Relaxed structures: SnO2

Biaxial strain was applied to SnO2 in the (001) plane. Positive strain is tensile. The atoms and the rest of the lattice relaxed, so that the only stress is the imposed one.

SnO2 (P42/mnm), relaxed in PBEsol (Quantum ESPRESSO):
{"group": "P4_2/mnm", "cell": {"a": 4.775, "c": 3.221}, "sites": [["O", "4f", 0.1936, 0.8064, 0.5], ["Sn", "2a", 0, 0, 0]]}

SnO2 (P42/mnm), relaxed in optB86b-vdW (VASP):
{"group": "P4_2/mnm", "cell": {"a": 4.791, "c": 3.235}, "sites": [["O", "4f", 0.1939, 0.8061, 0.5], ["Sn", "2a", 0, 0, 0]]}

SnO2 (P42/mnm), relaxed in TPSS (VASP):
{"group": "P4_2/mnm", "cell": {"a": 4.795, "c": 3.228}, "sites": [["O", "4f", 0.1936, 0.8064, 0.5], ["Sn", "2a", 0, 0, 0]]}

SnO2 (P42/mnm), relaxed in AM05 (SIESTA):
{"group": "P4_2/mnm", "cell": {"a": 4.818, "c": 3.26}, "sites": [["O", "4f", 0.1927, 0.8073, 0.5], ["Sn", "2a", 0, 0, 0]]}

SnO2 (P42/mnm), -0.75% biaxial strain in the (001) plane, relaxed in PBEsol (Quantum ESPRESSO):
{"group": "P4_2/mnm", "cell": {"a": 4.739, "c": 3.239}, "sites": [["O", "4f", 0.1935, 0.8065, 0.5], ["Sn", "2a", 0, 0, 0]]}

SnO2 (P42/mnm), -0.75% biaxial strain in the (001) plane, relaxed in TPSS (VASP):
{"group": "P4_2/mnm", "cell": {"a": 4.759, "c": 3.246}, "sites": [["O", "4f", 0.1935, 0.8065, 0.5], ["Sn", "2a", 0, 0, 0]]}

SnO2 (P42/mnm), -0.75% biaxial strain in the (001) plane, relaxed in AM05 (SIESTA):
{"group": "P4_2/mnm", "cell": {"a": 4.782, "c": 3.277}, "sites": [["O", "4f", 0.1926, 0.8074, 0.5], ["Sn", "2a", 0, 0, 0]]}

SnO2 (P42/mnm), +0.75% biaxial strain in the (001) plane, relaxed in PBEsol (Quantum ESPRESSO):
{"group": "P4_2/mnm", "cell": {"a": 4.811, "c": 3.204}, "sites": [["O", "4f", 0.1936, 0.8064, 0.5], ["Sn", "2a", 0, 0, 0]]}

SnO2 (P42/mnm), +0.75% biaxial strain in the (001) plane, relaxed in TPSS (VASP):
{"group": "P4_2/mnm", "cell": {"a": 4.831, "c": 3.211}, "sites": [["O", "4f", 0.1936, 0.8064, 0.5], ["Sn", "2a", 0, 0, 0]]}

SnO2 (P42/mnm), +0.75% biaxial strain in the (001) plane, relaxed in AM05 (SIESTA):
{"group": "P4_2/mnm", "cell": {"a": 4.854, "c": 3.243}, "sites": [["O", "4f", 0.1926, 0.8074, 0.5], ["Sn", "2a", 0, 0, 0]]}

SnO2 (P42/mnm), +1.5% biaxial strain in the (001) plane, relaxed in PBEsol (Quantum ESPRESSO):
{"group": "P4_2/mnm", "cell": {"a": 4.847, "c": 3.189}, "sites": [["O", "4f", 0.1935, 0.8065, 0.5], ["Sn", "2a", 0, 0, 0]]}

SnO2 (P42/mnm), +1.5% biaxial strain in the (001) plane, relaxed in optB86b-vdW (VASP):
{"group": "P4_2/mnm", "cell": {"a": 4.863, "c": 3.203}, "sites": [["O", "4f", 0.1938, 0.8062, 0.5], ["Sn", "2a", 0, 0, 0]]}

SnO2 (P42/mnm), +1.5% biaxial strain in the (001) plane, relaxed in TPSS (VASP):
{"group": "P4_2/mnm", "cell": {"a": 4.867, "c": 3.196}, "sites": [["O", "4f", 0.1935, 0.8065, 0.5], ["Sn", "2a", 0, 0, 0]]}

SnO2 (P42/mnm), +1.5% biaxial strain in the (001) plane, relaxed in AM05 (SIESTA):
{"group": "P4_2/mnm", "cell": {"a": 4.89, "c": 3.228}, "sites": [["O", "4f", 0.1925, 0.8075, 0.5], ["Sn", "2a", 0, 0, 0]]}

SnO2 (P42/mnm), +1.5% biaxial strain in the (001) plane, other dimensions held, relaxed in PBEsol (Quantum ESPRESSO):
{"group": "P4_2/mnm", "cell": {"a": 4.847, "c": 3.221}, "sites": [["O", "4f", 0.1931, 0.8069, 0.5], ["Sn", "2a", 0, 0, 0]]}

SnO2 (P42/mnm), +1.5% biaxial strain in the (001) plane, other dimensions held, relaxed in TPSS (VASP):
{"group": "P4_2/mnm", "cell": {"a": 4.867, "c": 3.228}, "sites": [["O", "4f", 0.1931, 0.8069, 0.5], ["Sn", "2a", 0, 0, 0]]}

SnO2 (P42/mnm), +1.5% biaxial strain in the (001) plane, other dimensions held, relaxed in AM05 (SIESTA):
{"group": "P4_2/mnm", "cell": {"a": 4.89, "c": 3.26}, "sites": [["O", "4f", 0.1921, 0.8079, 0.5], ["Sn", "2a", 0, 0, 0]]}
